Computed properties of Y6ScInN8 (P2/m)

The starting structure is that of Y3ScN4 (R-3m), with 1/2 of the Sc replaced by In in one ordered arrangement.

How was it computed?
Quantum ESPRESSO relaxed the cell in PBEsol, with GBRV 1.5 ultrasoft PBEsol pseudopotentials, cutoffs of 50 Ry for the orbitals and 400 Ry for the density, and Gaussian smearing of 0.02 eV. That geometry also served for the hybrid HSE06 (VASP). A copy was also relaxed with the machine-learned potential PET-MAD-S 1.6.

Computing times, on virtual CPUs of a shared server
Method | k-points | One run
PBEsol (Quantum ESPRESSO) | 4×7×2 | 3.8 min on 8 CPUs
LAK (VASP) | 4×7×2 | not given
HSE06 (VASP) | 2×4×1 | not given
PET-MAD-S 1.6 | n/a | under 1 s on 1 CPU
One run is the wall time to compute the 16-atom cell from scratch, at fixed geometry with those k-points, plus any analysis of its bands, orbitals and charges, which differs between methods.

Where are the atoms?
The crystal is monoclinic (P2/m). Its primitive cell in POSCAR format:
Y6ScInN8
1.0
5.8849 0 0.0162
0 3.3898 0
-1.9312 0 10.9718
N Sc Y In
8 1 6 1
Direct
0.3865 0 0.1181
0.126 0 0.3708
0.6135 0 0.8819
0.874 0 0.6292
0.8669 0.5 0.1186
0.6247 0.5 0.3723
0.1331 0.5 0.8814
0.3753 0.5 0.6277
0.5 0.5 0
0.2503 0 0.7568
0.5 0 0.5
0.7497 0 0.2432
0.7505 0.5 0.7579
0 0.5 0.5
0.2495 0.5 0.2421
0 0 0

What does the calculation predict?
Property | Method and value
Band gap (eV) | PBEsol gives 0.41, HSE06 gives 1.46
Formation energy (eV/atom) | PBEsol gives −1.632, PET-MAD-S 1.6 gives −1.762
Volume per atom (Å³) | PBEsol gives 13.69, PET-MAD-S 1.6 gives 14.03
Bulk modulus (GPa) | PET-MAD-S 1.6 gives 156
Harmonic-mean electron mass (m_e) | PBEsol gives 0.213
Harmonic-mean hole mass (m_e) | PBEsol gives 0.42

In PBEsol the gap is direct; the valence edge is mainly N p; the conduction edge is mainly Y d.

What is known of its stability?
At 0 K, PET-MAD-S 1.6 finds no imaginary vibration in a supercell of 32 atoms.